Crystal record: Fe4Co5Zn3O16 (P-4m2)

The starting structure is that of CoZn3Fe8O16 (P-4m2), with the Fe on one of its sites replaced by Co.

VASP relaxed the atoms and the lattice in PBE+U, with PBE PAW potentials (O, Fe_pv, Co, Zn), a 520 eV cutoff, Gaussian smearing of 0.05 eV, U = 5.3 eV on Fe d, U = 3.32 eV on Co d and 4×4×3 k-points along the computed cell's own vectors. r2SCAN was run once at that geometry, with no U, from the same starting spins. The spins are collinear and spin–orbit coupling is left out, so no moment has an orbital part. An atom's moment is the part within a sphere round it, so the atoms' moments needn't add up to the cell's. In a test, such moments on V to Ni lay typically 0.2 to 0.4 μB from measured ordered moments. In a test, a search of spin orders like the one below ended with antiparallel spins for three in four known antiferromagnets, and with parallel ones for seven in eight ferromagnets.

Computing times, on virtual CPUs of a shared server
Method | k-points | Work | Runs | Total CPU time
PBE+U (VASP) | 4×4×3 | 1 cell of 28 atoms, relaxed | 17 | 16 h
r2SCAN (VASP) | 4×4×3 | 1 cell of 28 atoms, fixed geometry | 1 | 68 min
A total includes any relaxation, mostly from another method's geometry, and further runs for band edges, spin states, other properties or references, whose cells and meshes can differ.

The PBE+U formation energy is against the pure elements, each relaxed by the same method but with no U on Fe or Co. It includes the fitted corrections of Wang et al. (2021) that the Materials Project uses: −0.687 eV for each O, −2.256 eV for each Fe and −1.638 eV for each Co. In a test on known compounds, such values lay typically 0.05 eV per atom from measured enthalpies, and over 0.18 in one case of ten. It doesn't show whether the crystal is stable against other compounds.

The crystal is tetragonal (P-4m2). Its 28-atom cell in POSCAR format:
Fe4Co5Zn3O16
1.0
5.9017 0 0
0 5.9017 0
0 0 8.324
O Fe Co Zn
16 4 5 3
Direct
0.5 0.2835 0.6088
0 0.7674 0.1174
0.2835 0.5 0.3912
0.7674 0 0.8826
0.7165 0.5 0.3912
0.2326 0 0.8826
0.5 0.7165 0.6088
0 0.2326 0.1174
0.5 0.2356 0.1449
0 0.7151 0.6267
0.7151 0 0.3733
0.2356 0.5 0.8551
0.2849 0 0.3733
0.7644 0.5 0.8551
0.5 0.7644 0.1449
0 0.2849 0.6267
0 0.2527 0.8696
0.2527 0 0.1304
0.7473 0 0.1304
0 0.7473 0.8696
0.5 0.7472 0.3798
0.7472 0.5 0.6202
0.2528 0.5 0.6202
0.5 0.2528 0.3798
0.5 0.5 0
0 0 0.5
0.5 0 0.7404
0 0.5 0.2596

Spin moments in μB, in the same order of atoms:
PBE+U: 0.00 0.24 0.00 0.24 0.00 0.24 0.00 0.24 0.14 0.09 0.09 0.14 0.09 0.14 0.14 0.09 4.29 4.29 4.29 4.29 0.01 0.01 0.01 0.01 −2.61 0.02 0.03 0.03
r2SCAN: 0.00 0.30 0.00 0.30 0.00 0.30 0.00 0.30 0.17 0.11 0.11 0.17 0.11 0.17 0.17 0.11 4.12 4.12 4.12 4.12 0.03 0.03 0.03 0.03 −2.50 0.02 0.03 0.03

Property | Method and value
Net spin moment of the 28-atom cell | PBE+U gives 17.00 μB, r2SCAN gives 17.00 μB
Formation energy | PBE+U gives −1.594 eV/atom
Volume | PBE+U gives 10.35 Å³ per atom

In PBE+U the state given has antiparallel spins that don't cancel, and a gap at the computed k-points. Its spins started with sizes of 5 μB on Fe and 0.6 μB on some of the Co. The crystal was first relaxed from a start with parallel spins, and two other patterns of signs were then tried at that geometry. The lower lay 23 meV per atom of Co or Fe below the first state, so it was relaxed in its turn and is the one given. The first had parallel spins, with a net moment of 23.00 μB for this cell. An order that wasn't tried may lie lower. The same was done from high starting moments on Co, which ended 66 meV per atom higher, with up to 3.1 μB on Co. The relaxation kept the symmetry of the atoms and their starting spins. Any distortions of under 0.02 Å were then averaged out.